Relaxed structures: BaSrScNbO6

A uniaxial stress strained BaSrScNbO6 along [110]. Positive strain is tensile. Indices refer to the conventional cell of the ordered crystal (P4/nmm). On the tetragonal axes of the simpler crystal in which Sr and Ba aren't told apart, [110] is of the type <100>. The atoms and the rest of the lattice relaxed, so that the only stress is the imposed one.

BaSrScNbO6 (P4/nmm), -1.2% uniaxial strain along [110], relaxed in PBE (VASP):
{"group": "Cmme", "cell": {"a": 8.127, "b": 8.247, "c": 8.322}, "sites": [["Ba", "4g", 0, 0.25, 0.2636], ["Nb", "4a", 0.25, 0, 0], ["O", "4c", 0, 0, 0], ["O", "4d", 0, 0, 0.5], ["O", "4e", 0.25, 0.25, 0], ["O", "4f", 0.25, 0.25, 0.5], ["O", "8l", 0.25, 0, 0.2347], ["Sc", "4b", 0.25, 0, 0.5], ["Sr", "4g", 0, 0.25, 0.7142]]}

BaSrScNbO6 (P4/nmm), -2.4% uniaxial strain along [110], relaxed in PBE (VASP):
{"group": "Cmme", "cell": {"a": 8.028, "b": 8.27, "c": 8.347}, "sites": [["Ba", "4g", 0, 0.25, 0.2639], ["Nb", "4a", 0.25, 0, 0], ["O", "4c", 0, 0, 0], ["O", "4d", 0, 0, 0.5], ["O", "4e", 0.25, 0.25, 0], ["O", "4f", 0.25, 0.25, 0.5], ["O", "8l", 0.25, 0, 0.2345], ["Sc", "4b", 0.25, 0, 0.5], ["Sr", "4g", 0, 0.25, 0.7143]]}

BaSrScNbO6 (P4/nmm), -3.6% uniaxial strain along [110], relaxed in PBE (VASP):
{"group": "Cmme", "cell": {"a": 7.929, "b": 8.293, "c": 8.373}, "sites": [["Ba", "4g", 0, 0.25, 0.2641], ["Nb", "4a", 0.25, 0, 0], ["O", "4c", 0, 0, 0], ["O", "4d", 0, 0, 0.5], ["O", "4e", 0.25, 0.25, 0], ["O", "4f", 0.25, 0.25, 0.5], ["O", "8l", 0.25, 0, 0.2343], ["Sc", "4b", 0.25, 0, 0.5], ["Sr", "4g", 0, 0.25, 0.7144]]}

BaSrScNbO6 (P4/nmm), -3.6% uniaxial strain along [110], other dimensions held, relaxed in PBE (VASP):
{"group": "Cmme", "cell": {"a": 7.929, "b": 8.225, "c": 8.299}, "sites": [["Ba", "4g", 0, 0.25, 0.2645], ["Nb", "4a", 0.25, 0, 0], ["O", "4c", 0, 0, 0], ["O", "4d", 0, 0, 0.5], ["O", "4e", 0.25, 0.25, 0], ["O", "4f", 0.25, 0.25, 0.5], ["O", "8l", 0.25, 0, 0.2353], ["Sc", "4b", 0.25, 0, 0.5], ["Sr", "4g", 0, 0.25, 0.7154]]}
